Relaxed structures: Ba2Al3GaO8

In Ba2Al3GaO8, every Al atom was replaced by Sc, Fe or In. Each began in the structure of Ba2Al3GaO8, and the atoms and the lattice relaxed within its symmetry.

Ba2Al3GaO8 (P3), relaxed in SG4 (VASP):
{"group": "P3", "cell": {"a": 5.211, "c": 8.936}, "sites": [["Al", "1b", "1/3", "2/3", 0.4487], ["Al", "1c", "2/3", "1/3", 0.5541], ["Al", "1c", "2/3", "1/3", 0.9443], ["Ba", "1a", 0, 0, 0.2503], ["Ba", "1a", 0, 0, 0.7476], ["Ga", "1b", "1/3", "2/3", 0.0495], ["O", "1b", "1/3", "2/3", 0.2538], ["O", "1c", "2/3", "1/3", 0.7495], ["O", "3d", 0.0001, 0.3505, 0.5018], ["O", "3d", 0.3411, 0.3298, 0.9989]]}

Ba2Sc3GaO8 (P3), unstable to distortion according to a learned potential, relaxed in PBEsol (our DFT code):
{"group": "P3", "cell": {"a": 5.577, "c": 9.09}, "sites": [["Ba", "1a", 0, 0, 0.2483], ["Ba", "1a", 0, 0, 0.7472], ["Ga", "1b", "1/3", "2/3", 0.0451], ["O", "1b", "1/3", "2/3", 0.2459], ["O", "1c", "2/3", "1/3", 0.7532], ["O", "3d", 0.0001, 0.3126, 0.5], ["O", "3d", 0.0178, 0.6826, 0.0005], ["Sc", "1b", "1/3", "2/3", 0.4535], ["Sc", "1c", "2/3", "1/3", 0.5437], ["Sc", "1c", "2/3", "1/3", 0.9618]]}

Ba2Sc3GaO8 (P3), unstable to distortion according to a learned potential, relaxed in r2SCAN (our DFT code):
{"group": "P3", "cell": {"a": 5.607, "c": 9.19}, "sites": [["Ba", "1a", 0, 0, 0.2464], ["Ba", "1a", 0, 0, 0.7466], ["Ga", "1b", "1/3", "2/3", 0.0468], ["O", "1b", "1/3", "2/3", 0.2451], ["O", "1c", "2/3", "1/3", 0.7534], ["O", "3d", 0.0002, 0.3155, 0.5], ["O", "3d", 0.0187, 0.6788, 0.0013], ["Sc", "1b", "1/3", "2/3", 0.4518], ["Sc", "1c", "2/3", "1/3", 0.545], ["Sc", "1c", "2/3", "1/3", 0.9609]]}

Ba2GaFe3O8 (P3), spin-polarized, not the ground state, unstable to distortion according to a learned potential, relaxed in HSE06 (our DFT code):
{"group": "P3", "cell": {"a": 5.406, "c": 9.105}, "sites": [["Ba", "1a", 0, 0, 0.2529], ["Ba", "1a", 0, 0, 0.7484], ["Fe", "1b", "1/3", "2/3", 0.4499], ["Fe", "1c", "2/3", "1/3", 0.5478], ["Fe", "1c", "2/3", "1/3", 0.9535], ["Ga", "1b", "1/3", "2/3", 0.0488], ["O", "1b", "1/3", "2/3", 0.2494], ["O", "1c", "2/3", "1/3", 0.7503], ["O", "3d", 0.0046, 0.6683, 0.0004], ["O", "3d", 0.3265, 0.0002, 0.4993]]}

Ba2GaFe3O8 (P3), spin-polarized, not the ground state, unstable to distortion according to a learned potential, relaxed in PBEsol (our DFT code):
{"group": "P3", "cell": {"a": 5.361, "c": 9.002}, "sites": [["Ba", "1a", 0, 0, 0.2554], ["Ba", "1a", 0, 0, 0.7477], ["Fe", "1b", "1/3", "2/3", 0.4527], ["Fe", "1c", "2/3", "1/3", 0.5452], ["Fe", "1c", "2/3", "1/3", 0.9559], ["Ga", "1b", "1/3", "2/3", 0.0467], ["O", "1b", "1/3", "2/3", 0.2505], ["O", "1c", "2/3", "1/3", 0.7498], ["O", "3d", 0.0041, 0.6759, 0.9994], ["O", "3d", 0.3183, 0.0003, 0.4993]]}

Ba2GaFe3O8 (P3), spin-polarized, not the ground state, unstable to distortion according to a learned potential, relaxed in r2SCAN (our DFT code):
{"group": "P3", "cell": {"a": 5.389, "c": 9.096}, "sites": [["Ba", "1a", 0, 0, 0.2531], ["Ba", "1a", 0, 0, 0.7485], ["Fe", "1b", "1/3", "2/3", 0.4508], ["Fe", "1c", "2/3", "1/3", 0.5469], ["Fe", "1c", "2/3", "1/3", 0.9544], ["Ga", "1b", "1/3", "2/3", 0.0485], ["O", "1b", "1/3", "2/3", 0.2495], ["O", "1c", "2/3", "1/3", 0.7502], ["O", "3d", 0.0051, 0.6715, 0.0001], ["O", "3d", 0.3228, 0.0002, 0.4993]]}

Ba2In3GaO8 (P3), unstable to distortion according to a learned potential, relaxed in PBEsol (our DFT code):
{"group": "P3", "cell": {"a": 5.61, "c": 9.301}, "sites": [["Ba", "1a", 0, 0, 0.2447], ["Ba", "1a", 0, 0, 0.7521], ["Ga", "1b", "1/3", "2/3", 0.0482], ["In", "1b", "1/3", "2/3", 0.4588], ["In", "1c", "2/3", "1/3", 0.5375], ["In", "1c", "2/3", "1/3", 0.9678], ["O", "1b", "1/3", "2/3", 0.2429], ["O", "1c", "2/3", "1/3", 0.7527], ["O", "3d", 0.0285, 0.6982, 0.0011], ["O", "3d", 0.2892, 0.0001, 0.4973]]}

Ba2In3GaO8 (P3), unstable to distortion according to a learned potential, relaxed in r2SCAN (our DFT code):
{"group": "P3", "cell": {"a": 5.638, "c": 9.362}, "sites": [["Ba", "1a", 0, 0, 0.2448], ["Ba", "1a", 0, 0, 0.752], ["Ga", "1b", "1/3", "2/3", 0.0492], ["In", "1b", "1/3", "2/3", 0.457], ["In", "1c", "2/3", "1/3", 0.5391], ["In", "1c", "2/3", "1/3", 0.9668], ["O", "1b", "1/3", "2/3", 0.2424], ["O", "1c", "2/3", "1/3", 0.7529], ["O", "3d", 0.0287, 0.6931, 0.0015], ["O", "3d", 0.2941, 0.0001, 0.4971]]}

Ba2In3GaO8 (P3), unstable to distortion according to a learned potential, relaxed in SG4 (VASP):
{"group": "P3", "cell": {"a": 5.618, "c": 9.329}, "sites": [["Ba", "1a", 0, 0, 0.2443], ["Ba", "1a", 0, 0, 0.7516], ["Ga", "1b", "1/3", "2/3", 0.0488], ["In", "1b", "1/3", "2/3", 0.4583], ["In", "1c", "2/3", "1/3", 0.5379], ["In", "1c", "2/3", "1/3", 0.9676], ["O", "1b", "1/3", "2/3", 0.2428], ["O", "1c", "2/3", "1/3", 0.7527], ["O", "3d", 0.0289, 0.698, 0.0014], ["O", "3d", 0.2892, 0.0001, 0.4973]]}

Ba2Sc3GaO8 (P3), held on the lattice of Ba2Al3GaO8, relaxed in HSE06 (our DFT code):
{"group": "P3", "cell": {"a": 5.237, "c": 8.945}, "sites": [["Ba", "1a", 0, 0, 0.2478], ["Ba", "1a", 0, 0, 0.7518], ["Ga", "1b", "1/3", "2/3", 0.0427], ["O", "1b", "1/3", "2/3", 0.2432], ["O", "1c", "2/3", "1/3", 0.7568], ["O", "3d", 0.0213, 0.7066, 0.9987], ["O", "3d", 0.2958, 0.0006, 0.499], ["Sc", "1b", "1/3", "2/3", 0.4522], ["Sc", "1c", "2/3", "1/3", 0.5465], ["Sc", "1c", "2/3", "1/3", 0.9658]]}

Ba2Sc3GaO8 (P3), held on the lattice of Ba2Al3GaO8, relaxed in PBEsol (our DFT code):
{"group": "P3", "cell": {"a": 5.21, "c": 8.93}, "sites": [["Ba", "1a", 0, 0, 0.2483], ["Ba", "1a", 0, 0, 0.7516], ["Ga", "1b", "1/3", "2/3", 0.0411], ["O", "1b", "1/3", "2/3", 0.2429], ["O", "1c", "2/3", "1/3", 0.7576], ["O", "3d", 0.021, 0.7115, 0.9982], ["O", "3d", 0.2927, 0.0006, 0.4992], ["Sc", "1b", "1/3", "2/3", 0.4522], ["Sc", "1c", "2/3", "1/3", 0.5467], ["Sc", "1c", "2/3", "1/3", 0.9673]]}

Ba2Sc3GaO8 (P3), held on the lattice of Ba2Al3GaO8, relaxed in r2SCAN (our DFT code):
{"group": "P3", "cell": {"a": 5.23, "c": 8.953}, "sites": [["Ba", "1a", 0, 0, 0.2478], ["Ba", "1a", 0, 0, 0.752], ["Ga", "1b", "1/3", "2/3", 0.0418], ["O", "1b", "1/3", "2/3", 0.2424], ["O", "1c", "2/3", "1/3", 0.7576], ["O", "3d", 0.0222, 0.7091, 0.9984], ["O", "3d", 0.2943, 0.0006, 0.4991], ["Sc", "1b", "1/3", "2/3", 0.4519], ["Sc", "1c", "2/3", "1/3", 0.5469], ["Sc", "1c", "2/3", "1/3", 0.9671]]}
